AlBNAs (P-6m2)

The starting structure is that of BN (P-6m2), with 1/2 of the B replaced by Al and 1/2 of the N replaced by As in one ordered arrangement.

We optimised the atoms and lattice with plane-wave PBE+D3(BJ) in VASP, keeping the symmetry. For comparison we relaxed it with the machine-learned potential PET-MAD-S 1.6+D3(BJ), r2SCAN+D3(BJ) (GPAW) and revPBE+D3(BJ) (Quantum ESPRESSO).

Computing times, on virtual CPUs of a shared server
Method | k-points | One run
PBE+D3(BJ) (VASP) | 9×9×4 | not given
revPBE+D3(BJ) (Quantum ESPRESSO) | 9×9×4 | 93 s on 1 CPU
r2SCAN+D3(BJ) (GPAW) | 9×9×4 | not given
PET-MAD-S 1.6+D3(BJ) | n/a | under 1 s on 1 CPU
One run is the wall time to compute the 4-atom cell from scratch, at fixed geometry with those k-points, plus any analysis of its bands, orbitals and charges, which differs between methods.

A machine-learned potential finds that this structure, once disturbed, distorts and gains at least 25 meV per atom.

Property | PBE+D3(BJ) | PET-MAD-S 1.6+D3(BJ) | r2SCAN+D3(BJ) | revPBE+D3(BJ)
Band gap (eV) | 0.56 | n/a | 0.83 | 0.38
Formation energy (eV/atom) | −0.173 | −0.340 | n/a | −0.112
Volume per atom (Å³) | 15.18 | 15.89 | 15.71 | 14.39
Bulk modulus (GPa) | 81 | 78 | n/a | n/a
Harmonic-mean electron mass (m_e) | 0.241 | n/a | n/a | n/a
Shear modulus (GPa) | 46 | 42 | n/a | n/a

In PBE+D3(BJ) the gap is indirect; the valence edge is mainly As p; the conduction edge is mainly B p.

At 0 K, PBE+D3(BJ) finds it unstable, with imaginary vibration at the zone centre (down to 110i cm⁻¹).

data_AlBNAs
_symmetry_space_group_name_H-M 'P-6m2'
_symmetry_Int_Tables_number 187
_cell_length_a 3.257
_cell_length_b 3.257
_cell_length_c 6.611
_cell_angle_alpha 90
_cell_angle_beta 90
_cell_angle_gamma 120
loop_
_atom_site_label
_atom_site_fract_x
_atom_site_fract_y
_atom_site_fract_z
B1 0.6667 0.3333 0
N1 0.3333 0.6667 0.5
Al1 0 0 0.5
As1 0 0 0

Al has 3 N at 1.88 Å; B has 3 As at 1.88 Å.